Relaxed structures: In8N5P3

The amount of S in In8N5P3 was varied, by putting it in place of one P atom (site 3 of 3) in cells of 48 and 32 atoms. In each cell the atoms and the lattice relaxed.

In8N5P3 (P3m1), relaxed in PBE+D3 (CP2K):
{"group": "P3m1", "cell": {"a": 3.788, "c": 24.974}, "sites": [["In", "1a", 0, 0, 0.1381], ["In", "1a", 0, 0, 0.3968], ["In", "1a", 0, 0, 0.6189], ["In", "1a", 0, 0, 0.8403], ["In", "1c", "2/3", "1/3", 0.2849], ["In", "1c", "2/3", "1/3", 0.5081], ["In", "1c", "2/3", "1/3", 0.7292], ["In", "1c", "2/3", "1/3", 0.9907], ["N", "1a", 0, 0, 0.4844], ["N", "1a", 0, 0, 0.7072], ["N", "1c", "2/3", "1/3", 0.3721], ["N", "1c", "2/3", "1/3", 0.5961], ["N", "1c", "2/3", "1/3", 0.8177], ["P", "1a", 0, 0, 0.2387], ["P", "1a", 0, 0, 0.9448], ["P", "1c", "2/3", "1/3", 0.092]]}

S substituting for P (site 3 of 3) in In8N5P3 (P3m1), 11.1% S, relaxed in r2SCAN (VASP):
{"group": "P31m", "cell": {"a": 6.544, "c": 24.58}, "sites": [["In", "1a", 0, 0, 0.14], ["In", "1a", 0, 0, 0.3972], ["In", "1a", 0, 0, 0.6185], ["In", "1a", 0, 0, 0.8327], ["In", "2b", "1/3", "2/3", 0.1375], ["In", "2b", "1/3", "2/3", 0.3976], ["In", "2b", "1/3", "2/3", 0.6178], ["In", "2b", "1/3", "2/3", 0.8376], ["In", "3c", 0, 0.6603, 0.9911], ["In", "3c", 0, 0.6646, 0.2855], ["In", "3c", 0, 0.6648, 0.727], ["In", "3c", 0, 0.6671, 0.5082], ["N", "1a", 0, 0, 0.4858], ["N", "1a", 0, 0, 0.7085], ["N", "2b", "1/3", "2/3", 0.4862], ["N", "2b", "1/3", "2/3", 0.7074], ["N", "3c", 0, 0.6661, 0.3736], ["N", "3c", 0, 0.6668, 0.8168], ["N", "3c", 0, 0.6672, 0.5974], ["P", "1a", 0, 0, 0.2411], ["P", "2b", "1/3", "2/3", 0.2393], ["P", "2b", "1/3", "2/3", 0.9439], ["P", "3c", 0, 0.6701, 0.0927], ["S", "1a", 0, 0, 0.9441]]}

S substituting for P (site 3 of 3) in In8N5P3 (P3m1), 11.1% S, relaxed in PBE (VASP):
{"group": "P31m", "cell": {"a": 6.6, "c": 24.885}, "sites": [["In", "1a", 0, 0, 0.1401], ["In", "1a", 0, 0, 0.3966], ["In", "1a", 0, 0, 0.6186], ["In", "1a", 0, 0, 0.8338], ["In", "2b", "1/3", "2/3", 0.1376], ["In", "2b", "1/3", "2/3", 0.397], ["In", "2b", "1/3", "2/3", 0.618], ["In", "2b", "1/3", "2/3", 0.8386], ["In", "3c", 0, 0.66, 0.9919], ["In", "3c", 0, 0.6646, 0.2849], ["In", "3c", 0, 0.6649, 0.7277], ["In", "3c", 0, 0.6671, 0.5079], ["N", "1a", 0, 0, 0.4848], ["N", "1a", 0, 0, 0.7082], ["N", "2b", "1/3", "2/3", 0.4852], ["N", "2b", "1/3", "2/3", 0.7072], ["N", "3c", 0, 0.6661, 0.3727], ["N", "3c", 0, 0.6666, 0.8173], ["N", "3c", 0, 0.6671, 0.5967], ["P", "1a", 0, 0, 0.2409], ["P", "2b", "1/3", "2/3", 0.2391], ["P", "2b", "1/3", "2/3", 0.9447], ["P", "3c", 0, 0.67, 0.0931], ["S", "1a", 0, 0, 0.9451]]}

S substituting for P (site 3 of 3) in In8N5P3 (P3m1), 11.1% S, relaxed in PBE+D3 (CP2K):
{"group": "P31m", "cell": {"a": 6.575, "c": 24.889}, "sites": [["In", "1a", 0, 0, 0.1403], ["In", "1a", 0, 0, 0.3964], ["In", "1a", 0, 0, 0.6187], ["In", "1a", 0, 0, 0.835], ["In", "2b", "1/3", "2/3", 0.1374], ["In", "2b", "1/3", "2/3", 0.3968], ["In", "2b", "1/3", "2/3", 0.6182], ["In", "2b", "1/3", "2/3", 0.8393], ["In", "3c", 0, 0.6606, 0.992], ["In", "3c", 0, 0.6641, 0.2847], ["In", "3c", 0, 0.6652, 0.7282], ["In", "3c", 0, 0.6671, 0.5079], ["N", "1a", 0, 0, 0.4845], ["N", "1a", 0, 0, 0.7083], ["N", "2b", "1/3", "2/3", 0.4849], ["N", "2b", "1/3", "2/3", 0.7074], ["N", "3c", 0, 0.6661, 0.3724], ["N", "3c", 0, 0.6666, 0.8178], ["N", "3c", 0, 0.667, 0.5966], ["P", "1a", 0, 0, 0.2406], ["P", "2b", "1/3", "2/3", 0.2384], ["P", "2b", "1/3", "2/3", 0.9446], ["P", "3c", 0, 0.6705, 0.0928], ["S", "1a", 0, 0, 0.9449]]}
